Relaxed structures: SrLaSi4

One point defect at a time was put into SrLaSi4: Sr vacancy; Sr interstitial. The perfect cell has 30 atoms. Its lattice was held, and the atoms relaxed.

A neutral Sr vacancy in SrLaSi4 (I-4m2), 30-atom cell, relaxed in r2SCAN:
{"group": "I-4", "cell": {"a": 9.948, "c": 13.589}, "sites": [["La", "2b", 0, 0, 0.5], ["La", "8g", 0.0987, 0.6988, 0.9988], ["Si", "4e", 0, 0, 0.0845], ["Si", "4f", 0, 0.5, 0.163], ["Si", "8g", 0.0954, 0.6896, 0.5869], ["Si", "8g", 0.0966, 0.202, 0.6642], ["Si", "8g", 0.1007, 0.7042, 0.4176], ["Si", "8g", 0.1012, 0.201, 0.8363], ["Sr", "8g", 0.1017, 0.2005, 0.2503]]}

A neutral Sr vacancy in SrLaSi4 (I-4m2), 30-atom cell, relaxed in PBEsol:
{"group": "I-4", "cell": {"a": 9.773, "c": 13.561}, "sites": [["La", "2b", 0, 0, 0.5], ["La", "8g", 0.0995, 0.6998, 0.9995], ["Si", "4e", 0, 0, 0.0848], ["Si", "4f", 0, 0.5, 0.1629], ["Si", "8g", 0.0943, 0.6874, 0.587], ["Si", "8g", 0.0975, 0.202, 0.664], ["Si", "8g", 0.1001, 0.2011, 0.8363], ["Si", "8g", 0.1005, 0.7037, 0.4173], ["Sr", "8g", 0.1018, 0.2005, 0.2506]]}

A neutral Sr interstitial in SrLaSi4 (I-4m2), 30-atom cell, relaxed in r2SCAN:
31
Lattice="-2.2244 -6.6731 -6.7943 6.6731 -2.2244 6.7943 -6.6731 2.2244 6.7943" pbc="T T T"
La -0.011 -6.791 -3.323
Si -2.221 -4.443 -2.295
Si 2.224 -6.673 -1.219
Si -2.235 -6.55 -1.174
Si -2.199 -2.29 -1.144
Sr -4.449 -4.449 -0.054
Sr 0.037 -4.407 0.013
Sr -0.037 -0.041 0.013
Si 2.224 -6.673 1.162
Si -2.217 -6.123 1.183
Si -6.681 -2.774 1.183
Si -2.236 -2.226 1.219
Si -0.089 -6.762 2.188
Si 4.537 -6.585 2.188
Si -4.543 -2.142 2.159
Si 0 -2.224 2.325
La 2.23 -4.471 3.414
La -2.23 0.023 3.414
La -2.213 -4.331 3.472
Si -4.57 -2.22 4.45
Si 4.57 -2.228 4.45
Si -0.003 -6.679 4.499
Si 0 -2.224 4.616
Si 0.011 -4.571 5.62
Si -4.474 0.066 5.65
Sr -2.701 -2.212 6.657
Sr 2.701 -2.237 6.657
Sr 0 -2.224 7.547
Si -4.437 0.002 8.014
Si -2.13 -0.082 8.953
La 0 -2.224 10.473

A neutral Sr interstitial in SrLaSi4 (I-4m2), 30-atom cell, relaxed in PBEsol:
31
Lattice="-2.1854 -6.5562 -6.7807 6.5562 -2.1854 6.7807 -6.5562 2.1854 6.7807" pbc="T T T"
La -0.01 -6.668 -3.307
Si -2.173 -4.372 -2.29
Si 2.185 -6.556 -1.213
Si -2.199 -6.467 -1.166
Si -2.169 -2.241 -1.149
Sr -4.371 -4.371 -0.068
Sr 0.044 -4.326 0.004
Sr -0.044 -0.045 0.004
Si 2.185 -6.556 1.166
Si -2.176 -5.979 1.179
Si -6.566 -2.762 1.179
Si -2.19 -2.203 1.216
Si -4.457 -2.1 2.15
Si -0.079 -6.647 2.177
Si 4.45 -6.465 2.177
Si 0 -2.185 2.319
La 2.195 -4.39 3.407
La -2.195 0.019 3.407
La -2.175 -4.259 3.474
Si -4.49 -2.177 4.445
Si 4.49 -2.194 4.445
Si -0.012 -6.556 4.491
Si 0 -2.185 4.621
Si 0.014 -4.46 5.615
Si -4.388 0.056 5.632
Sr -2.632 -2.173 6.631
Sr 2.632 -2.198 6.631
Sr 0 -2.185 7.577
Si -4.367 0.017 7.997
Si -2.1 -0.086 8.931
La 0 -2.185 10.444
